Relaxed structures: Sc2O3

In Sc2O3, one O atom in 24 was replaced by H, Si or Br. All runs used one cell of 40 atoms, in which the atoms and the lattice relaxed.

H substituting for O in Sc2O3 (Ia-3), 1 in 24, spin-polarized, relaxed in HSE06:
40
Lattice="-4.9112 4.9194 4.9352 4.9131 -4.8941 4.9117 4.9144 4.8973 -4.9098" pbc="T T T"
Sc 4.554 4.879 -2.453
O 3.754 3.395 -1.16
O 1.522 1.203 -1.067
O 5.965 1.535 -1.15
O 3.421 6.078 -1.047
Sc 7.358 0.331 0.006
Sc 2.447 4.636 0.036
Sc 0.056 7.301 0.324
Sc 4.897 2.467 0.356
O 3.401 1.183 1.086
O 1.065 3.422 1.115
O -1.076 1.498 1.184
O 1.582 6.097 1.178
O 1.168 -1.062 1.516
O 6.09 1.057 1.508
O 3.744 3.868 1.532
O -1.141 5.949 1.51
Sc 2.439 2.466 2.449
Sc -2.385 7.286 2.428
Sc 2.477 -2.418 2.475
Sc 4.586 0.081 2.523
Sc 7.337 2.438 2.503
Sc 0.367 4.916 2.485
H 6.071 -1.165 3.291
O 1.15 1.063 3.398
O -1.168 3.854 3.417
O 3.746 5.979 3.444
O 3.758 1.599 3.76
O 5.992 3.441 3.765
O 1.506 3.758 3.839
O 3.477 -1.139 3.872
Sc 4.882 -2.49 4.61
Sc -0.004 2.477 4.585
Sc 2.447 0.361 4.907
Sc -2.437 4.576 4.954
O 1.507 -1.159 5.984
O 3.4 3.734 6.001
O 1.09 1.52 6.088
O -1.062 3.409 6.105
Sc 0.346 0.025 7.384

H substituting for O in Sc2O3 (Ia-3), 1 in 24, spin-polarized, relaxed in PBEsol:
40
Lattice="-4.8833 4.902 4.9174 4.8892 -4.8738 4.8951 4.8943 4.8848 -4.8892" pbc="T T T"
Sc 4.531 4.88 -2.433
Sc 2.44 7.334 -2.416
O 5.937 1.522 -1.15
O 1.512 1.212 -1.067
O 3.752 3.391 -1.144
O 3.387 6.062 -1.039
Sc 7.322 0.343 0.013
Sc 2.502 4.592 0.091
Sc 4.891 2.454 0.362
Sc 0.026 7.327 0.357
O 3.384 1.169 1.067
O 1.072 3.402 1.14
O 1.54 6.079 1.121
O -1.066 1.501 1.178
O 1.158 -1.048 1.516
O 6.062 1.061 1.539
O 3.745 3.84 1.547
O -1.148 5.942 1.512
Sc 4.531 0.028 2.433
Sc 2.458 -2.429 2.455
Sc 2.442 2.447 2.461
Sc 0.366 4.899 2.47
H 6.06 -1.047 3.385
O 1.16 1.06 3.386
O -1.161 3.849 3.397
O 3.726 5.953 3.423
O 3.806 1.557 3.741
O 3.45 -1.141 3.837
O 5.964 3.424 3.753
O 1.519 3.742 3.833
Sc 4.869 -2.455 4.581
Sc 0.005 2.466 4.562
Sc 2.453 0.366 4.895
Sc -2.437 4.556 4.92
O 1.515 -1.161 5.952
O 3.397 3.736 5.983
O 1.07 1.497 6.057
O -1.078 3.383 6.066
Sc 2.481 2.424 7.32
Sc 0.358 0.035 7.36

H substituting for O in Sc2O3 (Ia-3), 1 in 24, spin-polarized, relaxed in r2SCAN+D3(BJ)-ATM:
40
Lattice="-4.9059 4.9146 4.9317 4.9078 -4.8882 4.9071 4.9099 4.8922 -4.9053" pbc="T T T"
Sc 4.552 4.875 -2.45
O 5.955 1.535 -1.153
O 3.757 3.389 -1.161
O 1.523 1.206 -1.062
O 3.415 6.073 -1.042
Sc 7.352 0.33 0.006
Sc 2.445 4.624 0.032
Sc 0.056 7.299 0.328
Sc 4.894 2.465 0.355
O 3.396 1.183 1.08
O 1.057 3.418 1.121
O -1.072 1.498 1.185
O 1.582 6.093 1.17
O 1.17 -1.055 1.517
O 6.084 1.05 1.51
O 3.736 3.868 1.533
O -1.143 5.938 1.51
Sc 2.438 2.465 2.448
Sc -2.384 7.281 2.428
Sc 2.473 -2.417 2.473
Sc 4.576 0.076 2.51
Sc 7.33 2.437 2.501
Sc 0.366 4.911 2.484
H 6.073 -1.147 3.304
O 1.152 1.059 3.394
O -1.17 3.855 3.414
O 3.739 5.969 3.439
O 3.764 1.595 3.753
O 5.98 3.438 3.76
O 1.508 3.751 3.842
O 3.471 -1.139 3.872
Sc 4.879 -2.484 4.607
Sc -0.004 2.474 4.581
Sc 2.445 0.361 4.903
Sc -2.436 4.574 4.947
O 1.506 -1.16 5.973
O 3.398 3.728 5.991
O 1.082 1.522 6.086
O -1.053 3.407 6.106
Sc 0.343 0.026 7.377

Si substituting for O in Sc2O3 (Ia-3), 1 in 24, relaxed in HSE06:
40
Lattice="-5.0516 4.9985 4.9542 5.113 -4.8702 4.8877 4.9915 4.8098 -4.8262" pbc="T T T"
Sc 4.625 4.802 -2.353
Sc 7.469 2.344 -2.325
Sc 2.514 7.249 -2.224
O 1.487 1.21 -1.059
O 3.919 3.288 -1.075
O 6.115 1.413 -1.041
O 3.705 6.103 -0.764
Sc 7.602 0.192 0.09
Sc 2.662 4.703 0.233
Sc 5.015 2.423 0.431
Sc -0.001 7.25 0.357
O 3.377 1.21 1.035
O 1.099 3.413 1.136
O -1.173 1.531 1.212
O 1.566 6.071 1.258
O 1.224 -1.06 1.545
O -1.181 5.898 1.527
O 6.092 0.961 1.625
O 3.884 3.825 1.655
Sc 4.259 0.039 2.464
Sc 2.438 2.477 2.496
Sc 0.344 4.9 2.537
Sc -2.397 7.285 2.45
Si 6.658 -0.272 2.77
O 1.227 1.052 3.406
O -1.206 3.895 3.468
O 3.828 5.96 3.547
O 3.825 1.583 3.775
O 6.217 3.388 3.84
O 3.475 -1.182 3.902
O 1.549 3.777 3.883
Sc 5.028 -2.443 4.586
Sc 0.061 2.573 4.734
Sc 2.492 0.36 4.955
Sc -2.58 4.629 4.954
O 3.745 3.692 5.869
O 1.576 -1.16 6.03
O 1.2 1.529 6.125
O -1.217 3.461 6.125
Sc 0.412 0.074 7.419

Si substituting for O in Sc2O3 (Ia-3), 1 in 24, relaxed in PBEsol:
40
Lattice="-5.0269 4.9791 4.9325 5.0903 -4.8572 4.8745 4.9649 4.7946 -4.8109" pbc="T T T"
Sc 4.588 4.786 -2.35
Sc 7.433 2.337 -2.313
Sc 2.495 7.22 -2.221
O 1.481 1.209 -1.051
O 3.883 3.277 -1.071
O 6.075 1.407 -1.043
O 3.679 6.08 -0.769
Sc 7.558 0.195 0.098
Sc 2.653 4.676 0.24
Sc 4.99 2.416 0.432
Sc 0.003 7.221 0.355
O 3.356 1.209 1.026
O 1.092 3.403 1.132
O -1.163 1.529 1.206
O 1.561 6.051 1.244
O 1.218 -1.057 1.541
O -1.179 5.868 1.515
O 6.063 0.966 1.617
O 3.863 3.808 1.654
Sc -2.382 7.247 2.441
Sc 4.245 0.042 2.452
Sc 2.424 2.463 2.487
Sc 0.346 4.878 2.525
Si 6.647 -0.274 2.754
O 1.218 1.043 3.398
O -1.202 3.88 3.456
O 3.804 5.934 3.529
O 3.812 1.58 3.76
O 6.181 3.375 3.821
O 3.472 -1.181 3.891
O 1.546 3.76 3.869
Sc 5.009 -2.44 4.572
Sc 0.063 2.563 4.714
Sc 2.481 0.358 4.935
Sc -2.566 4.606 4.933
O 3.724 3.671 5.851
O 1.57 -1.158 6.003
O 1.192 1.525 6.108
O -1.206 3.443 6.102
Sc 0.415 0.07 7.394

Si substituting for O in Sc2O3 (Ia-3), 1 in 24, relaxed in r2SCAN:
40
Lattice="-5.0582 5.0017 4.9559 5.1237 -4.8772 4.8975 4.9964 4.815 -4.8317" pbc="T T T"
Sc 4.637 4.807 -2.357
Sc 7.479 2.343 -2.326
Sc 2.513 7.257 -2.231
O 1.489 1.217 -1.054
O 3.937 3.288 -1.077
O 6.122 1.411 -1.043
O 3.707 6.107 -0.774
Sc 7.612 0.193 0.091
Sc 2.67 4.703 0.23
Sc 5.027 2.424 0.433
Sc -0.002 7.256 0.355
O 3.383 1.215 1.029
O 1.099 3.414 1.137
O -1.175 1.532 1.214
O 1.571 6.076 1.251
O 1.229 -1.06 1.548
O -1.184 5.899 1.525
O 6.113 0.955 1.631
O 3.89 3.828 1.66
Sc 4.258 0.038 2.47
Sc 2.444 2.48 2.497
Sc 0.345 4.902 2.536
Sc -2.397 7.292 2.461
Si 6.651 -0.283 2.784
O 1.232 1.05 3.41
O -1.209 3.899 3.468
O 3.831 5.961 3.547
O 3.833 1.591 3.78
O 6.223 3.39 3.843
O 3.477 -1.187 3.912
O 1.555 3.777 3.888
Sc 5.037 -2.445 4.597
Sc 0.063 2.571 4.738
Sc 2.498 0.361 4.965
Sc -2.581 4.633 4.954
O 3.749 3.695 5.882
O 1.584 -1.165 6.037
O 1.201 1.532 6.135
O -1.216 3.456 6.128
Sc 0.415 0.072 7.429

Si substituting for O in Sc2O3 (Ia-3), 1 in 24, relaxed in r2SCAN+D3(BJ)-ATM:
40
Lattice="-5.0468 4.9901 4.9431 5.1142 -4.8665 4.8875 4.9836 4.8028 -4.8198" pbc="T T T"
Sc 4.626 4.796 -2.353
Sc 7.462 2.336 -2.319
Sc 2.505 7.238 -2.226
O 3.928 3.279 -1.073
O 1.486 1.215 -1.049
O 6.106 1.406 -1.039
O 3.697 6.092 -0.774
Sc 7.595 0.192 0.094
Sc 2.664 4.688 0.229
Sc 5.016 2.417 0.434
Sc -0.001 7.236 0.354
O 3.375 1.213 1.025
O 1.096 3.405 1.135
O -1.171 1.53 1.21
O 1.568 6.062 1.246
O 1.227 -1.057 1.545
O -1.182 5.881 1.52
O 6.098 0.95 1.628
O 3.881 3.818 1.658
Sc 4.248 0.037 2.464
Sc 2.438 2.474 2.491
Sc 0.345 4.889 2.53
Sc -2.391 7.274 2.456
Si 6.635 -0.286 2.781
O 1.229 1.045 3.403
O -1.206 3.891 3.46
O 3.822 5.945 3.538
O 3.827 1.589 3.771
O 6.209 3.38 3.835
O 3.469 -1.185 3.905
O 1.553 3.767 3.881
Sc 5.029 -2.436 4.586
Sc 0.065 2.565 4.728
Sc -2.575 4.623 4.941
Sc 2.493 0.359 4.954
O 3.741 3.685 5.868
O 1.583 -1.164 6.023
O 1.198 1.529 6.123
O -1.212 3.447 6.114
Sc 0.414 0.072 7.413

Br substituting for O in Sc2O3 (Ia-3), 1 in 24, spin-polarized, relaxed in HSE06:
40
Lattice="-4.996 4.9657 4.9047 5.0772 -5.0066 5.0272 4.9268 4.9378 -4.9458" pbc="T T T"
Sc 4.588 4.893 -2.463
O 1.485 1.177 -1.087
O 6.082 1.454 -1.141
O 3.969 3.425 -1.113
O 3.431 6.157 -1.137
Sc 7.438 0.251 0.072
Sc 2.848 4.785 0.315
Sc -0.01 7.403 0.281
Sc 5.029 2.46 0.377
O 3.335 1.198 1.015
O 1.519 6.112 1.105
O -1.164 1.483 1.174
O 1.086 3.38 1.214
O -1.128 5.933 1.429
O 1.199 -1.115 1.523
O 6.076 1.086 1.504
O 3.87 3.722 1.709
Sc 4.34 0.121 2.347
Sc -2.289 7.213 2.405
Sc 7.481 2.43 2.54
Sc 2.412 2.47 2.516
Sc 0.36 4.878 2.473
Sc 2.486 7.364 2.463
Br 6.345 -0.833 3.413
O -1.22 3.879 3.382
O 1.184 1.007 3.458
O 3.777 5.972 3.509
O 3.837 1.518 3.786
O 6.104 3.341 3.809
O 3.493 -1.224 3.885
O 1.5 3.734 3.909
Sc -0.021 2.385 4.682
Sc 4.965 -2.633 4.757
Sc 2.527 0.303 4.942
Sc -2.555 4.572 4.865
O 1.605 -1.182 6.065
O -1.137 3.466 6.073
O 3.538 3.654 6.066
O 1.3 1.56 6.165
Sc 0.405 0.043 7.394

Br substituting for O in Sc2O3 (Ia-3), 1 in 24, spin-polarized, relaxed in PBEsol:
40
Lattice="-4.9721 4.9456 4.88 5.0616 -4.9867 5.0111 4.9011 4.9161 -4.9215" pbc="T T T"
Sc 4.559 4.869 -2.448
O 1.477 1.179 -1.069
O 6.051 1.445 -1.135
O 3.941 3.404 -1.107
O 3.412 6.123 -1.113
Sc 7.409 0.251 0.08
Sc 2.81 4.738 0.315
Sc -0.012 7.371 0.283
Sc 5.01 2.453 0.382
O 3.324 1.205 1.005
O 1.503 6.088 1.091
O -1.151 1.478 1.178
O 1.1 3.38 1.197
O -1.13 5.894 1.417
O 1.198 -1.108 1.52
O 6.056 1.08 1.504
O 3.86 3.718 1.705
Sc 4.321 0.121 2.341
Sc -2.275 7.173 2.402
Sc 2.486 7.325 2.447
Sc 7.45 2.414 2.539
Sc 2.407 2.46 2.507
Sc 0.364 4.86 2.465
Br 6.325 -0.829 3.387
O 1.184 1.001 3.441
O -1.211 3.857 3.368
O 3.762 5.942 3.499
O 3.828 1.52 3.772
O 6.074 3.332 3.794
O 3.491 -1.221 3.876
O 1.498 3.715 3.896
Sc 4.947 -2.614 4.735
Sc -0.017 2.381 4.655
Sc -2.541 4.552 4.849
Sc 2.517 0.304 4.921
O 1.612 -1.183 6.044
O -1.128 3.454 6.044
O 3.524 3.633 6.041
O 1.285 1.555 6.144
Sc 0.424 0.039 7.376

Br substituting for O in Sc2O3 (Ia-3), 1 in 24, spin-polarized, relaxed in r2SCAN:
40
Lattice="-5.0009 4.9714 4.9083 5.0856 -5.014 5.0359 4.9297 4.9432 -4.9511" pbc="T T T"
Sc 4.593 4.898 -2.466
O 1.487 1.18 -1.08
O 6.084 1.454 -1.144
O 3.973 3.427 -1.117
O 3.434 6.162 -1.13
Sc 7.447 0.249 0.076
Sc 2.839 4.781 0.315
Sc -0.012 7.411 0.279
Sc 5.036 2.463 0.376
O 3.34 1.204 1.013
O 1.515 6.12 1.1
O -1.161 1.486 1.181
O 1.093 3.388 1.213
O -1.134 5.932 1.428
O 1.204 -1.114 1.527
O 6.085 1.088 1.506
O 3.877 3.73 1.711
Sc 4.345 0.122 2.351
Sc -2.29 7.216 2.41
Sc 7.489 2.429 2.546
Sc 2.417 2.473 2.52
Sc 0.36 4.884 2.477
Sc 2.493 7.367 2.462
Br 6.352 -0.836 3.411
O -1.221 3.883 3.386
O 1.189 1.005 3.46
O 3.78 5.974 3.515
O 3.845 1.524 3.791
O 6.107 3.344 3.813
O 3.498 -1.228 3.895
O 1.504 3.735 3.917
Sc -0.019 2.392 4.687
Sc 4.971 -2.633 4.766
Sc 2.53 0.301 4.947
Sc -2.557 4.578 4.872
O 1.613 -1.187 6.074
O -1.135 3.47 6.079
O 3.542 3.655 6.069
O 1.294 1.561 6.175
Sc 0.412 0.039 7.411

Br substituting for O in Sc2O3 (Ia-3), 1 in 24, spin-polarized, relaxed in r2SCAN+D3(BJ)-ATM:
40
Lattice="-4.9884 4.9588 4.8961 5.074 -5.0013 5.0246 4.9186 4.9319 -4.9389" pbc="T T T"
Sc 4.582 4.888 -2.462
O 1.484 1.18 -1.075
O 6.068 1.452 -1.141
O 3.964 3.419 -1.114
O 3.425 6.149 -1.128
Sc 7.432 0.247 0.077
Sc 2.837 4.769 0.315
Sc -0.012 7.391 0.277
Sc 5.024 2.458 0.377
O 3.332 1.203 1.007
O 1.514 6.106 1.095
O -1.157 1.482 1.178
O 1.089 3.378 1.209
O -1.131 5.915 1.424
O 1.202 -1.11 1.526
O 6.072 1.084 1.504
O 3.869 3.72 1.711
Sc 4.336 0.121 2.345
Sc -2.282 7.198 2.408
Sc 7.472 2.424 2.54
Sc 2.412 2.465 2.514
Sc 0.36 4.872 2.471
Sc 2.485 7.352 2.459
Br 6.34 -0.83 3.405
O -1.218 3.874 3.377
O 1.187 1 3.452
O 3.771 5.959 3.504
O 3.839 1.522 3.782
O 6.091 3.338 3.802
O 3.491 -1.226 3.888
O 1.501 3.725 3.909
Sc -0.018 2.385 4.677
Sc 4.961 -2.623 4.754
Sc 2.525 0.301 4.937
Sc -2.551 4.567 4.86
O 1.611 -1.185 6.058
O -1.131 3.459 6.065
O 3.534 3.646 6.053
O 1.293 1.562 6.162
Sc 0.411 0.041 7.392
